Relaxed structures: Hf3Zr2CN4

Biaxial strain was applied to Hf3Zr2CN4 in the (001) plane. Positive strain is tensile. Indices refer to the conventional cell of the ordered crystal (Immm). The atoms and the rest of the lattice relaxed, so that the only stress is the imposed one.

Hf3Zr2CN4 (Immm), +1.2% biaxial strain in the (001) plane, relaxed in PBEsol (VASP):
{"group": "Immm", "cell": {"a": 3.247, "b": 4.591, "c": 15.95}, "sites": [["C", "2d", 0, 0.5, 0], ["Hf", "2a", 0, 0, 0], ["Hf", "4i", 0, 0, 0.4004], ["N", "4j", 0, 0.5, 0.1986], ["N", "4j", 0, 0.5, 0.4015], ["Zr", "4i", 0, 0, 0.2002]]}

Hf3Zr2CN4 (Immm), +2.4% biaxial strain in the (001) plane, relaxed in PBEsol (VASP):
{"group": "Immm", "cell": {"a": 3.286, "b": 4.645, "c": 15.836}, "sites": [["C", "2d", 0, 0.5, 0], ["Hf", "2a", 0, 0, 0], ["Hf", "4i", 0, 0, 0.4003], ["N", "4j", 0, 0.5, 0.1988], ["N", "4j", 0, 0.5, 0.4014], ["Zr", "4i", 0, 0, 0.2002]]}

Hf3Zr2CN4 (Immm), +3.6% biaxial strain in the (001) plane, relaxed in PBEsol (VASP):
{"group": "Immm", "cell": {"a": 3.325, "b": 4.699, "c": 15.735}, "sites": [["C", "2d", 0, 0.5, 0], ["Hf", "2a", 0, 0, 0], ["Hf", "4i", 0, 0, 0.4002], ["N", "4j", 0, 0.5, 0.1989], ["N", "4j", 0, 0.5, 0.4014], ["Zr", "4i", 0, 0, 0.2001]]}

Hf3Zr2CN4 (Immm), +3.6% biaxial strain in the (001) plane, other dimensions held, relaxed in PBEsol (VASP):
{"group": "Immm", "cell": {"a": 3.325, "b": 4.699, "c": 16.072}, "sites": [["C", "2d", 0, 0.5, 0], ["Hf", "2a", 0, 0, 0], ["Hf", "4i", 0, 0, 0.4005], ["N", "4j", 0, 0.5, 0.1986], ["N", "4j", 0, 0.5, 0.4015], ["Zr", "4i", 0, 0, 0.2003]]}
